Computed properties of Ag4TaNb3O12 (Im-3m)

This crystal was built from AgTaO3 (Pm-3m) by replacing 75% of the Ta by Nb in an ordered pattern.

The geometry is from HSE06 (our DFT code, 420 eV cutoff) under symmetry constraints. Single-point runs followed with G0W0@r2SCAN (VASP). Values from r2SCAN (our DFT code) and the machine-learned potential SevenNet-l3i5 follow a separate relaxation.

Computing times, on virtual CPUs of a shared Intel Xeon server
Method | k-points | One run
HSE06 (our DFT code) | 4×4×4 | 2.8 min on 4 CPUs
r2SCAN (our DFT code) | 4×4×4 | 55 s on 1 CPU
MS1 (VASP) | 4×4×4 | not given
r2SCAN+rVV10 (our DFT code) | 4×4×4 | 55 s on 1 CPU
DD-r2SCANH+SOC (our DFT code) | 2×2×2 | 2.6 min on 12 CPUs
G0W0@r2SCAN (VASP) | 2×2×2 | not given
evGW0@r2SCAN (VASP) | 2×2×2 | not given
SevenNet-l3i5 | n/a | 2.5 s on 1 CPU
One run is the wall time to compute the 20-atom cell from scratch, at fixed geometry with those k-points, plus any analysis of its bands, orbitals and charges, which differs between methods. One run of DD-r2SCANH+SOC (our DFT code) leaves out the run for its permittivity.

A machine-learned potential finds that this structure, once disturbed, distorts and gains at least 25 meV per atom. The G0W0@r2SCAN gap is rough, as its basis and k-mesh aren't fully converged.

The crystal is cubic, Im-3m (No. 229), with a = 7.904 Å. Its sites are O 12d (0, 1/4, 1/2), 12e (0, 0, 0.250); Ag 8c (1/4, 1/4, 1/4); Nb 6b (0, 0, 1/2); Ta 2a (0, 0, 0). Ta has 6 O at 1.98 Å; Nb has 6 O at 1.97 to 1.98 Å.

Property | Method and value
Band gap (eV) | HSE06 gives 2.89, G0W0@r2SCAN gives 2.64, r2SCAN gives 1.95
Formation energy (eV/atom) | HSE06 gives −1.959, r2SCAN gives −2.092, SevenNet-l3i5 gives −1.793
Volume per atom (Å³) | HSE06 gives 12.35, r2SCAN gives 12.42, SevenNet-l3i5 gives 12.95
Bulk modulus (GPa) | SevenNet-l3i5 gives 197
Harmonic-mean electron mass (m_e) | r2SCAN gives 0.429
Harmonic-mean hole mass (m_e) | r2SCAN gives 1.58
Shear modulus (GPa) | SevenNet-l3i5 gives 76
Debye temperature from elasticity (K) | SevenNet-l3i5 gives 471

In HSE06 the gap is indirect. The self-consistent evGW0@r2SCAN in the program VASP gives a band gap of 2.75 eV.

At 0 K, PBEsol in our DFT code finds it unstable, with imaginary vibration at the zone centre (down to 161i cm⁻¹).